Relaxed structures: In

Films of In with (110) faces were cut to different thicknesses. Each has the bulk's composition, and bare surfaces. The in-plane lattice was held at the bulk's, and all atoms relaxed.

The (110) surface of In (Im-3m), 21.5 Å film, relaxed in PBE (GPAW):
8
Lattice="3.2859 0 0 -1.0953 3.098 0 0 0 31.8534" pbc="T T F"
In 1.095 1.549 6.601
In 0 0 9.288
In 1.095 1.549 11.902
In 0 0 14.589
In 1.095 1.549 17.265
In 0 0 19.952
In 1.095 1.549 22.565
In 0 0 25.253
